ZrTaMoC3 (P3m1)

ZrTaMoC3 was derived from ZrTaNbC3 (P3m1; itself made from TaC by substitution) by replacing Nb by Mo.

The geometry is from PBE (VASP, 520 eV cutoff) under symmetry constraints. Values from the machine-learned potential PET-MAD-S 1.6 follow a separate relaxation.

Computing times, on virtual CPUs of a shared server
Method | k-points | One run
PBE (VASP) | 13×13×5 | not given
rSCAN (GPAW) | 13×13×5 | 3.9 min on 2 CPUs
PET-MAD-S 1.6 | n/a | under 1 s on 1 CPU
One run is the wall time to compute the 6-atom cell from scratch, at fixed geometry with those k-points, plus any analysis of its bands, orbitals and charges, which differs between methods.

A machine-learned potential finds that this structure, once disturbed, distorts and gains at least 6 meV per atom. The formation energy's elemental references include diamond-cubic C. The plasma energy is the unscreened one, from the bands' slopes on the Fermi surface, which was sampled on a fine grid of its own, and not on the k-mesh. It is not the plasmon's energy, which is shifted by transitions between bands. Among metals that have been measured, Drude fits to optical data mostly come within 10% of such values for simple and noble metals. They are up to about 40% lower for transition metals and their compounds, and lower still for strongly correlated ones. The mean over directions is a root mean square. Spin-orbit coupling can matter with Ta: in tests on metals with 5d elements, it lowered the plasma energy by 5% typically and 17% at most. The product ρλ of resistivity and mean free path follows from the Fermi surface alone, which was sampled on a fine grid of its own, and not on the k-mesh. It assumes one mean free path λ for all electrons, and gives neither ρ nor λ by itself. The smaller it is, the less resistivity a thin film's or wire's surfaces add. As a guide to real films it is rough: among metals that have been measured, fits to resistivity against thickness match it for some, and are larger for most, at times tenfold. The mean over directions is a harmonic one. Spin-orbit coupling can matter with Ta: in tests on W and Pt, it raised ρλ by 10 to 25%.

The crystal is trigonal, P3m1 (No. 156), with a = 3.195 Å, c = 7.786 Å. Its sites are C 1a (0, 0, 0.515), 1c (2/3, 1/3, 0.830), 1b (1/3, 2/3, 0.155); Zr 1c (2/3, 1/3, 0.338); Mo 1b (1/3, 2/3, 0.670); Ta 1a (0, 0, 0.991).

Property | Method and value
Formation energy (eV/atom) | PBE gives −0.514, PET-MAD-S 1.6 gives −0.600
Volume per atom (Å³) | PBE gives 11.47, PET-MAD-S 1.6 gives 11.41
Drude plasma energy (mean over directions), in eV | PBE gives 4.39
Resistivity times mean free path, ρλ (mean over directions), in 10⁻¹⁶ Ω m² | PBE gives 13.0

It has no band gap in PBE, and the states at the Fermi level are mainly Mo d and Ta d.

At 0 K, PET-MAD-S 1.6 finds it unstable, with imaginary vibration in a supercell of 24 atoms (down to 168i cm⁻¹).